Relaxed structures: Zn2SnGeO6

In Zn2SnGeO6, every Zn atom was replaced by Mg or Cd. Each began in the structure of Zn2SnGeO6, and the atoms and the lattice relaxed within its symmetry.

Mg2SnGeO6 (R3), relaxed in LDA (VASP):
{"group": "R3", "cell": {"a": 5.087, "c": 13.687}, "sites": [["Ge", "3a", 0, 0, 0.849], ["Mg", "3a", 0, 0, 0.3563], ["Mg", "3a", 0, 0, 0.6415], ["O", "9b", 0.0377, 0.3384, 0.9149], ["O", "9b", 0.0477, 0.6737, 0.4207], ["Sn", "3a", 0, 0, 0.1465]]}

Cd2SnGeO6 (R3), relaxed in LDA (VASP):
{"group": "R3", "cell": {"a": 5.283, "c": 14.724}, "sites": [["Cd", "3a", 0, 0, 0.3681], ["Cd", "3a", 0, 0, 0.6346], ["Ge", "3a", 0, 0, 0.1567], ["O", "9b", 0.0546, 0.3373, 0.7579], ["O", "9b", 0.06, 0.6889, 0.9071], ["Sn", "3a", 0, 0, 0.8454]]}

Cd2SnGeO6 (R3), held on the lattice of Zn2SnGeO6, relaxed in LDA (VASP):
{"group": "R3", "cell": {"a": 5.121, "c": 13.679}, "sites": [["Cd", "3a", 0, 0, 0.3767], ["Cd", "3a", 0, 0, 0.6298], ["Ge", "3a", 0, 0, 0.1553], ["O", "9b", 0.0624, 0.3373, 0.7526], ["O", "9b", 0.0657, 0.6923, 0.9109], ["Sn", "3a", 0, 0, 0.8477]]}
